Relaxed structures: BaCN2

In BaCN2, one Ba atom in 12 was replaced by Ca or Pb. All runs used one cell of 48 atoms, in which the atoms and the lattice relaxed.

Ca substituting for Ba in BaCN2 (R-3c), 1 in 12, relaxed in HSE06:
{"group": "C2", "cell": {"a": 12.779, "b": 15.318, "c": 9.837, "beta": 100.0}, "sites": [["Ba", "2b", 0, 0.0824, 0.5], ["Ba", "4c", 0.0967, 0.7708, 0.2888], ["Ba", "4c", 0.1041, 0.2709, 0.7818], ["Ba", "4c", 0.1505, 0.481, 0.4576], ["Ba", "4c", 0.1568, 0.9818, 0.962], ["Ba", "4c", 0.2463, 0.6614, 0.7567], ["C", "2a", 0, 0.1542, 0], ["C", "2b", 0, 0.6553, 0.5], ["C", "4c", 0.0932, 0.482, 0.7867], ["C", "4c", 0.1014, 0.9804, 0.2753], ["C", "4c", 0.1443, 0.7695, 0.975], ["C", "4c", 0.1467, 0.2666, 0.4625], ["C", "4c", 0.2337, 0.5949, 0.2435], ["Ca", "2a", 0, 0.6005, 0], ["N", "4c", 0.0362, 0.9426, 0.189], ["N", "4c", 0.049, 0.4421, 0.6842], ["N", "4c", 0.0855, 0.7276, 0.8871], ["N", "4c", 0.0872, 0.2261, 0.3729], ["N", "4c", 0.0973, 0.155, 0.0134], ["N", "4c", 0.0973, 0.6567, 0.5251], ["N", "4c", 0.1376, 0.6018, 0.2056], ["N", "4c", 0.1383, 0.5209, 0.8894], ["N", "4c", 0.1662, 0.0178, 0.3626], ["N", "4c", 0.1704, 0.0853, 0.7159], ["N", "4c", 0.2042, 0.8115, 0.0622], ["N", "4c", 0.2068, 0.3072, 0.551]]}

Ca substituting for Ba in BaCN2 (R-3c), 1 in 12, relaxed in PBEsol:
{"group": "C2", "cell": {"a": 12.661, "b": 14.978, "c": 9.708, "beta": 98.79}, "sites": [["Ba", "2b", 0, 0.0801, 0.5], ["Ba", "4c", 0.096, 0.7721, 0.2909], ["Ba", "4c", 0.1036, 0.2704, 0.7825], ["Ba", "4c", 0.1513, 0.4798, 0.4548], ["Ba", "4c", 0.158, 0.9819, 0.962], ["Ba", "4c", 0.2457, 0.6621, 0.7557], ["C", "2a", 0, 0.1542, 0], ["C", "2b", 0, 0.6539, 0.5], ["C", "4c", 0.0935, 0.4823, 0.7842], ["C", "4c", 0.102, 0.9807, 0.2737], ["C", "4c", 0.1435, 0.7698, 0.9765], ["C", "4c", 0.1463, 0.2654, 0.4634], ["C", "4c", 0.2341, 0.5963, 0.2433], ["Ca", "2a", 0, 0.6005, 0], ["N", "4c", 0.0346, 0.9447, 0.1852], ["N", "4c", 0.0484, 0.4421, 0.6802], ["N", "4c", 0.0834, 0.729, 0.8856], ["N", "4c", 0.0849, 0.2249, 0.3729], ["N", "4c", 0.0987, 0.6557, 0.526], ["N", "4c", 0.0989, 0.1554, 0.0171], ["N", "4c", 0.1368, 0.6012, 0.2034], ["N", "4c", 0.1396, 0.5212, 0.8889], ["N", "4c", 0.1688, 0.0157, 0.3639], ["N", "4c", 0.169, 0.088, 0.7135], ["N", "4c", 0.2048, 0.8108, 0.0662], ["N", "4c", 0.2087, 0.3061, 0.5521]]}

Ca substituting for Ba in BaCN2 (R-3c), 1 in 12, relaxed in r2SCAN:
{"group": "C2", "cell": {"a": 12.808, "b": 15.183, "c": 9.736, "beta": 98.78}, "sites": [["Ba", "2b", 0, 0.077, 0.5], ["Ba", "4c", 0.0947, 0.773, 0.2932], ["Ba", "4c", 0.1048, 0.2694, 0.7799], ["Ba", "4c", 0.1512, 0.4799, 0.4551], ["Ba", "4c", 0.1594, 0.9825, 0.963], ["Ba", "4c", 0.2457, 0.6634, 0.7568], ["C", "2a", 0, 0.1542, 0], ["C", "2b", 0, 0.6531, 0.5], ["C", "4c", 0.092, 0.4819, 0.7854], ["C", "4c", 0.1011, 0.9804, 0.2731], ["C", "4c", 0.1435, 0.7712, 0.9773], ["C", "4c", 0.1464, 0.2643, 0.4606], ["C", "4c", 0.2324, 0.5968, 0.2445], ["Ca", "2a", 0, 0.6022, 0], ["N", "4c", 0.0307, 0.9457, 0.1904], ["N", "4c", 0.0479, 0.4409, 0.6833], ["N", "4c", 0.084, 0.2232, 0.3752], ["N", "4c", 0.084, 0.7311, 0.8878], ["N", "4c", 0.0968, 0.6552, 0.5294], ["N", "4c", 0.0972, 0.1553, 0.0158], ["N", "4c", 0.1368, 0.5216, 0.888], ["N", "4c", 0.1372, 0.6037, 0.203], ["N", "4c", 0.1706, 0.0141, 0.358], ["N", "4c", 0.173, 0.0863, 0.7105], ["N", "4c", 0.2045, 0.8115, 0.0658], ["N", "4c", 0.2103, 0.3053, 0.5444]]}

Pb substituting for Ba in BaCN2 (R-3c), 1 in 12, relaxed in HSE06:
{"group": "C2", "cell": {"a": 13.316, "b": 15.04, "c": 9.931, "beta": 102.62}, "sites": [["Ba", "2a", 0, 0.3371, 0], ["Ba", "4c", 0.1057, 0.0182, 0.7894], ["Ba", "4c", 0.1074, 0.5243, 0.2906], ["Ba", "4c", 0.1432, 0.2314, 0.4594], ["Ba", "4c", 0.1437, 0.7323, 0.9575], ["Ba", "4c", 0.2478, 0.4161, 0.7484], ["C", "2a", 0, 0.9125, 0], ["C", "2b", 0, 0.4108, 0.5], ["C", "4c", 0.1077, 0.2332, 0.7867], ["C", "4c", 0.1134, 0.7335, 0.2751], ["C", "4c", 0.135, 0.0062, 0.4666], ["C", "4c", 0.1409, 0.518, 0.9644], ["C", "4c", 0.2457, 0.8444, 0.744], ["N", "4c", 0.0494, 0.6967, 0.1842], ["N", "4c", 0.0504, 0.1928, 0.6927], ["N", "4c", 0.0722, 0.9599, 0.3867], ["N", "4c", 0.0816, 0.4815, 0.8684], ["N", "4c", 0.094, 0.4112, 0.5173], ["N", "4c", 0.0943, 0.9134, 0.0221], ["N", "4c", 0.1513, 0.8471, 0.7227], ["N", "4c", 0.16, 0.3408, 0.232], ["N", "4c", 0.1638, 0.2731, 0.8816], ["N", "4c", 0.1785, 0.7684, 0.3655], ["N", "4c", 0.1984, 0.0524, 0.5426], ["N", "4c", 0.201, 0.555, 0.0591], ["Pb", "2b", 0, 0.8396, 0.5]]}

Pb substituting for Ba in BaCN2 (R-3c), 1 in 12, relaxed in PBEsol:
{"group": "C2", "cell": {"a": 13.068, "b": 14.787, "c": 9.786, "beta": 100.82}, "sites": [["Ba", "2a", 0, 0.335, 0], ["Ba", "4c", 0.102, 0.0199, 0.7912], ["Ba", "4c", 0.1064, 0.5236, 0.2893], ["Ba", "4c", 0.146, 0.731, 0.9558], ["Ba", "4c", 0.1467, 0.2311, 0.46], ["Ba", "4c", 0.2499, 0.4164, 0.7476], ["C", "2a", 0, 0.909, 0], ["C", "2b", 0, 0.4088, 0.5], ["C", "4c", 0.107, 0.2337, 0.7829], ["C", "4c", 0.1097, 0.7333, 0.2759], ["C", "4c", 0.1369, 0.0093, 0.4708], ["C", "4c", 0.1422, 0.5169, 0.965], ["C", "4c", 0.2437, 0.8456, 0.7446], ["N", "4c", 0.046, 0.1947, 0.689], ["N", "4c", 0.0488, 0.6959, 0.1802], ["N", "4c", 0.0748, 0.9651, 0.3845], ["N", "4c", 0.081, 0.4804, 0.869], ["N", "4c", 0.0963, 0.4095, 0.5195], ["N", "4c", 0.0964, 0.9104, 0.0255], ["N", "4c", 0.1472, 0.8486, 0.72], ["N", "4c", 0.1601, 0.3406, 0.2271], ["N", "4c", 0.1667, 0.2719, 0.8784], ["N", "4c", 0.1713, 0.7686, 0.3723], ["N", "4c", 0.2002, 0.0536, 0.5535], ["N", "4c", 0.2046, 0.5542, 0.0591], ["Pb", "2b", 0, 0.8385, 0.5]]}

Pb substituting for Ba in BaCN2 (R-3c), 1 in 12, relaxed in r2SCAN:
{"group": "C2", "cell": {"a": 13.253, "b": 14.873, "c": 9.881, "beta": 101.08}, "sites": [["Ba", "2a", 0, 0.3367, 0], ["Ba", "4c", 0.1037, 0.0193, 0.7902], ["Ba", "4c", 0.1065, 0.5256, 0.2924], ["Ba", "4c", 0.1456, 0.2309, 0.4586], ["Ba", "4c", 0.1458, 0.7314, 0.9551], ["Ba", "4c", 0.2493, 0.4173, 0.748], ["C", "2a", 0, 0.9109, 0], ["C", "2b", 0, 0.4095, 0.5], ["C", "4c", 0.107, 0.2337, 0.7843], ["C", "4c", 0.1116, 0.7336, 0.2746], ["C", "4c", 0.1351, 0.0059, 0.4674], ["C", "4c", 0.1415, 0.5181, 0.9652], ["C", "4c", 0.2449, 0.8455, 0.7434], ["N", "4c", 0.0474, 0.195, 0.6911], ["N", "4c", 0.0482, 0.699, 0.1814], ["N", "4c", 0.0722, 0.9611, 0.3858], ["N", "4c", 0.0809, 0.4841, 0.8686], ["N", "4c", 0.0946, 0.4104, 0.5214], ["N", "4c", 0.0947, 0.9123, 0.0252], ["N", "4c", 0.15, 0.8472, 0.7177], ["N", "4c", 0.1606, 0.342, 0.2277], ["N", "4c", 0.1652, 0.2715, 0.8792], ["N", "4c", 0.1756, 0.7656, 0.3685], ["N", "4c", 0.1992, 0.0507, 0.5448], ["N", "4c", 0.2033, 0.5531, 0.0596], ["Pb", "2b", 0, 0.8365, 0.5]]}
